Hf3CoNiSi3 (Amm2)

The starting structure is that of Hf3Ni2Si3 (Cmcm), with half of the Ni replaced by Co in one ordered arrangement.

The geometry is from PBE (VASP, 450 eV cutoff) under symmetry constraints. Values from the machine-learned potential SevenNet-0 follow a separate relaxation.

Computing times, on virtual CPUs of a shared server
Method | k-points | One run
PBE (VASP) | 3×10×10 | 3.6 min on 16 CPUs
SevenNet-0 | n/a | under 1 s on 1 CPU
One run is the wall time to compute the 16-atom cell from scratch, at fixed geometry with those k-points, plus any analysis of its bands, orbitals and charges, which differs between methods.

The density of states is a broadened average over interpolated bands, and can be 20% or more from the value at the Fermi level itself. The properties listed below are for a state with no moment on Co or Ni.

The crystal is orthorhombic (Amm2). Its primitive cell in POSCAR format:
Hf3CoNiSi3
1.0
0 12.8407 0
-1.9146 0 4.9642
1.9146 0 4.9642
Si Co Ni Hf
6 2 2 6
Direct
0 0.1647 0.1647
0.5 0.8383 0.8383
0.7093 0.1086 0.1086
0.7926 0.8895 0.8895
0.2074 0.8895 0.8895
0.2907 0.1086 0.1086
0.166 0.2794 0.2794
0.834 0.2794 0.2794
0.3347 0.7199 0.7199
0.6653 0.7199 0.7199
0 0.8649 0.8649
0.5 0.1348 0.1348
0.633 0.4268 0.4268
0.8679 0.5744 0.5744
0.1321 0.5744 0.5744
0.367 0.4268 0.4268

Formation energy (eV/atom): PBE gives −0.856, SevenNet-0 gives −0.883
Volume per atom (Å³): PBE gives 15.26, SevenNet-0 gives 15.28
Bulk modulus (GPa): SevenNet-0 gives 171
Density of states within 0.4 eV of E_F (states/eV per atom): PBE gives 0.60

It has no band gap in PBE, and the states at the Fermi level are mainly Hf d and Co d.

At 0 K, SevenNet-0 finds no imaginary vibration in a supercell of 64 atoms.